Relaxed structures: W4SeTe7

In W4SeTe7, one W atom in 12 (site 2 of 4) was replaced by Fe or Sb. All runs used one cell of 36 atoms, in which the atoms and the lattice relaxed.

Fe substituting for W (site 2 of 4) in W4SeTe7 (P3m1), 1 in 12, spin-polarized, relaxed in rev-vdW-DF2 (VASP):
{"group": "P31m", "cell": {"a": 6.095, "c": 27.699}, "sites": [["Fe", "1a", 0, 0, 0.3805], ["Se", "3c", 0, 0.6777, 0.4376], ["Te", "1a", 0, 0, 0.0628], ["Te", "1a", 0, 0, 0.1946], ["Te", "1a", 0, 0, 0.5529], ["Te", "1a", 0, 0, 0.6836], ["Te", "2b", "1/3", "2/3", 0.0627], ["Te", "2b", "1/3", "2/3", 0.195], ["Te", "2b", "1/3", "2/3", 0.5517], ["Te", "2b", "1/3", "2/3", 0.6845], ["Te", "3c", 0, 0.6667, 0.9395], ["Te", "3c", 0, 0.6668, 0.8073], ["Te", "3c", 0, 0.6761, 0.3185], ["W", "1a", 0, 0, 0.8734], ["W", "2b", "1/3", "2/3", 0.3838], ["W", "2b", "1/3", "2/3", 0.8734], ["W", "3c", 0, 0.6632, 0.6182], ["W", "3c", 0, 0.666, 0.1288]]}

Sb substituting for W (site 2 of 4) in W4SeTe7 (P3m1), 1 in 12, relaxed in rev-vdW-DF2 (VASP):
{"group": "P31m", "cell": {"a": 6.186, "c": 27.706}, "sites": [["Sb", "1a", 0, 0, 0.3839], ["Se", "3c", 0, 0.6272, 0.4417], ["Te", "1a", 0, 0, 0.0616], ["Te", "1a", 0, 0, 0.1927], ["Te", "1a", 0, 0, 0.5542], ["Te", "1a", 0, 0, 0.6855], ["Te", "2b", "1/3", "2/3", 0.0617], ["Te", "2b", "1/3", "2/3", 0.1921], ["Te", "2b", "1/3", "2/3", 0.555], ["Te", "2b", "1/3", "2/3", 0.6852], ["Te", "3c", 0, 0.6364, 0.3139], ["Te", "3c", 0, 0.6666, 0.8082], ["Te", "3c", 0, 0.6667, 0.9388], ["W", "1a", 0, 0, 0.8735], ["W", "2b", "1/3", "2/3", 0.3824], ["W", "2b", "1/3", "2/3", 0.8735], ["W", "3c", 0, 0.6674, 0.127], ["W", "3c", 0, 0.6679, 0.62]]}
